Ta4RuN5 (P-6m2)

Ta4RuN5 was built from Ta4NbN5 (P-6m2; itself made from TaN by substitution) by replacing Nb by Ru.

Method
r2SCAN: meta-GGA DFT (VASP), gave the structure
PET-OMat-S: machine-learned potential, relaxed for itself

Computing times, on virtual CPUs of a shared Intel Xeon server
Method | k-points | One run
r2SCAN (VASP) | 12×12×2 | 4.9 min on 1 CPU
PET-OMat-S | n/a | under 1 s on 1 CPU
One run is the wall time to compute the 10-atom cell from scratch, at fixed geometry with those k-points, plus any analysis of its bands, orbitals and charges, which differs between methods.

A machine-learned potential finds that this structure, once disturbed, distorts and gains at least 70 meV per atom. The density of states is a broadened average over interpolated bands, and can be 20% or more from the value at the Fermi level itself.

Structure
The crystal is hexagonal (P-6m2). Its primitive cell in POSCAR format:
Ta4RuN5
1.0
2.9461 0 0
-1.473 2.5514 0
0 0 14.3712
N Ru Ta
5 1 4
Direct
0.6667 0.3333 0.6994
0.6667 0.3333 0.8886
0.6667 0.3333 0.1114
0.6667 0.3333 0.3006
0.6667 0.3333 0.5
0 0 0
0 0 0.8033
0 0 0.1967
0 0 0.3995
0 0 0.6005

Properties
Property | r2SCAN | PET-OMat-S
Formation energy (eV/atom) | −0.878 | −0.784
Volume per atom (Å³) | 10.80 | 10.88
Density of states at E_F (states/eV per atom) | 0.39 | n/a

It has no band gap in r2SCAN, and the states at the Fermi level are mainly Ru d and Ta d.

Stability
At 0 K, PET-OMat-S finds it unstable, with imaginary vibration at the zone centre (down to 167i cm⁻¹).